Relaxed structures: ZrTiSi4

One point defect at a time was put into ZrTiSi4: Si vacancy (next to 5 Si, 1 Ti and 4 Zr); Zr-on-Ti antisite; O interstitial. The perfect cell has 36 atoms. Its lattice was held, and the atoms relaxed.

ZrTiSi4 (P2/c), relaxed in PBEsol (VASP):
{"group": "P2/c", "cell": {"a": 4.873, "b": 8.721, "c": 4.873, "beta": 119.2}, "sites": [["Si", "4g", 0.1567, 0.3687, 0.0886], ["Si", "4g", 0.3342, 0.1193, 0.406], ["Ti", "2e", 0, 0.1237, 0.75], ["Zr", "2f", 0.5, 0.3734, 0.75]]}

A neutral Si vacancy (next to 5 Si, 1 Ti and 4 Zr) in ZrTiSi4 (P2/c), 36-atom cell, relaxed in PBEsol (VASP):
35
Lattice="-7.2706 0 4.219 0.0782 0 8.508 0 8.7208 0" pbc="T T T"
Ti -0.604 7.649 1.068
Si -1.77 3.077 1.687
Si -2.994 7.651 2.527
Ti -1.821 1.072 3.202
Zr -4.213 3.257 3.163
Si -5.401 7.672 3.826
Si -0.524 7.735 3.843
Si -3.003 5.519 3.902
Si -6.739 3.223 4.604
Si -1.85 3.225 4.615
Si -4.277 1.044 4.651
Zr -5.513 5.475 5.34
Zr -0.533 5.478 5.254
Ti -2.989 7.648 5.301
Si -1.744 1.04 5.976
Si -6.631 1.06 5.958
Si -4.156 3.234 5.987
Si -3.041 5.505 6.727
Si -5.487 7.686 6.781
Si -0.569 7.671 6.769
Ti -4.205 1.072 7.423
Zr -6.69 3.297 7.408
Zr -1.759 3.253 7.423
Si -5.308 5.508 8.127
Si -0.461 5.514 8.103
Si -2.949 7.656 8.089
Si -4.257 3.238 8.849
Si -1.777 1.006 8.871
Si -6.648 1.069 8.868
Zr -2.852 5.438 9.584
Ti -5.383 7.649 9.551
Si -4.134 1.026 10.223
Si -6.524 3.228 10.229
Si -5.418 5.509 10.984
Ti -6.592 1.086 11.675

A neutral Zr-on-Ti antisite in ZrTiSi4 (P2/c), 36-atom cell, relaxed in PBEsol (VASP):
36
Lattice="-7.2706 0 4.219 0.0782 0 8.508 0 8.7208 0" pbc="T T T"
Ti -0.604 7.644 1.064
Si -1.734 3.276 1.712
Si -0.654 5.5 2.499
Si -3.107 7.628 2.503
Zr -1.798 1.075 3.182
Zr -4.232 3.255 3.166
Si -5.427 7.679 3.83
Si -2.942 5.5 3.865
Si -0.49 7.628 3.861
Si -6.714 3.215 4.593
Si -4.288 1.042 4.655
Si -1.862 3.276 4.652
Zr -5.433 5.464 5.291
Zr -0.552 5.464 5.33
Ti -2.992 7.644 5.299
Si -6.579 1.042 5.927
Si -1.737 1.04 6.017
Si -4.153 3.215 5.989
Si -3.047 5.517 6.736
Si -5.439 7.679 6.753
Si -0.57 7.684 6.783
Ti -4.199 1.079 7.417
Zr -6.635 3.255 7.416
Zr -1.759 3.274 7.436
Si -5.35 5.495 8.1
Si -0.471 5.517 8.136
Si -2.948 7.684 8.088
Si -6.625 1.038 8.9
Si -1.781 1.04 8.855
Si -4.247 3.211 8.858
Zr -2.966 5.464 9.542
Ti -5.394 7.627 9.545
Si -4.164 1.038 10.191
Si -6.542 3.211 10.232
Si -5.438 5.495 10.99
Ti -6.589 1.079 11.673

A neutral O interstitial in ZrTiSi4 (P2/c), 36-atom cell, relaxed in PBEsol (VASP):
{"group": "P-1", "cell": {"a": 8.406, "b": 8.508, "c": 8.721, "alpha": 90.0, "beta": 90.0, "gamma": 119.6}, "sites": [["O", "1g", 0, 0.5, 0.5], ["Si", "2i", 0.08, 0.0878, 0.8815], ["Si", "2i", 0.0838, 0.7631, 0.8919], ["Si", "2i", 0.0961, 0.2498, 0.6341], ["Si", "2i", 0.1127, 0.615, 0.6642], ["Si", "2i", 0.2479, 0.576, 0.1233], ["Si", "2i", 0.2512, 0.4122, 0.3675], ["Si", "2i", 0.2517, 0.922, 0.1246], ["Si", "2i", 0.2585, 0.084, 0.3703], ["Si", "2i", 0.4108, 0.2489, 0.6308], ["Si", "2i", 0.412, 0.7513, 0.8841], ["Si", "2i", 0.423, 0.4122, 0.8815], ["Si", "2i", 0.4299, 0.9231, 0.628], ["Ti", "2i", 0.0868, 0.4148, 0.8805], ["Ti", "2i", 0.2516, 0.2483, 0.1237], ["Ti", "2i", 0.4181, 0.0836, 0.8765], ["Zr", "2i", 0.0817, 0.9183, 0.628], ["Zr", "2i", 0.2353, 0.7386, 0.3783], ["Zr", "2i", 0.4188, 0.5839, 0.6286]]}
